Relaxed structures: BiSb3S3Te3

One point defect at a time was put into BiSb3S3Te3: Sb interstitial; Li interstitial. The perfect cell has 30 atoms. Its lattice was held, and the atoms relaxed.

BiSb3S3Te3 (P1), relaxed in PBE+D3(BJ) (VASP):
30
Lattice="0.8496 4.1094 -7.0318 -9.6088 -2.0547 0.0973 -0.8496 8.2189 7.0318" pbc="T T T"
Sb -1.322 4.109 -4.969
S -5.773 2.056 -4.147
Te -9.128 -0.001 -3.386
Te -9.128 4.109 -3.386
Te -3.185 4.109 -2.701
Te -3.185 8.218 -2.701
Sb -7.297 2.056 -2.005
Sb -7.297 6.165 -2.005
Sb -1.623 2.054 -1.252
Sb -1.623 6.164 -1.252
Sb -1.623 10.273 -1.252
S -6.057 0.002 -0.776
S -6.057 4.111 -0.776
S -6.057 8.221 -0.776
S -9.449 2.054 0.101
S -9.449 6.163 0.101
S -9.449 10.273 0.101
Te -3.853 2.052 0.751
Te -3.853 6.161 0.751
Te -3.853 10.271 0.751
Bi -7.842 0.002 1.387
Bi -7.842 4.112 1.387
Bi -7.842 8.221 1.387
Sb -2.171 4.109 2.063
Sb -2.171 8.218 2.063
S -6.622 2.056 2.885
S -6.622 6.165 2.885
Te -9.978 4.109 3.646
Te -4.034 8.218 4.331
Sb -8.147 6.165 5.027

A neutral Sb interstitial in BiSb3S3Te3 (P1), 30-atom cell, relaxed in PBE+D3(BJ) (VASP):
31
Lattice="0.8496 4.1094 -7.0318 -9.6088 -2.0547 0.0973 -0.8496 8.2189 7.0318" pbc="T T T"
Sb -1.06 4.146 -5.03
S -5.766 2.066 -4.24
Te -9.054 4.25 -3.318
Te -3.066 3.951 -2.905
Sb -5.34 6.054 -2.263
Sb -7.294 1.995 -2.137
Sb -8.014 6.48 -1.486
Sb -1.543 1.982 -1.361
Sb -1.698 6.148 -1.286
Sb -1.769 10.318 -1.266
S -5.953 3.796 -0.89
S -6.077 0.043 -0.805
S -5.786 8.624 -0.68
S -9.508 2.043 0.023
S -0.54 8.041 0.193
Te -3.664 2.03 0.66
Te -3.916 6.065 0.705
Te -3.828 10.379 0.765
Bi -7.889 4.178 1.236
Bi -7.751 8.208 1.245
Bi -7.941 -0.042 1.259
Sb -2.015 4.079 1.923
Sb -2.399 8.195 2.079
S -6.479 2.105 2.243
S -6.586 6.126 2.777
Te -9.94 8.082 3.445
Te -9.908 4.178 3.599
Te -3.955 4.147 4.178
Te -4.213 8.235 4.437
Sb -8.033 6.214 4.979
S -10.252 6.1 7.01

A neutral Li interstitial in BiSb3S3Te3 (P1), 30-atom cell, relaxed in PBE+D3(BJ) (VASP):
31
Lattice="0.8496 4.1094 -7.0318 -9.6088 -2.0547 0.0973 -0.8496 8.2189 7.0318" pbc="T T T"
Li -4.515 4.109 -5.087
Sb -1.218 4.09 -4.951
S -5.808 2.147 -4.21
Te -9.16 4.114 -3.295
Te -3.239 8.222 -2.751
Te -3.114 4.098 -2.643
Sb -7.217 2.09 -2.012
Sb -7.256 6.142 -1.99
Sb -1.579 1.99 -1.265
Sb -1.629 10.266 -1.293
Sb -1.721 6.239 -1.211
S -6.02 4.111 -0.782
S -6.005 8.2 -0.781
S -6.083 0.005 -0.674
S -9.491 2.162 0.063
S -9.369 6.176 0.08
S -9.57 10.187 0.085
Te -3.779 2.067 0.731
Te -3.788 10.229 0.749
Te -3.875 6.173 0.813
Bi -8.201 0.045 1.292
Bi -7.831 4.111 1.354
Bi -7.804 8.189 1.367
Sb -2.156 4.129 2.086
Sb -2.103 8.208 2.079
S -6.667 1.958 2.782
S -6.593 6.188 2.911
Te -9.918 8.202 3.648
Te -9.931 4.101 3.652
Te -4.024 8.221 4.315
Sb -8.062 6.153 5.055
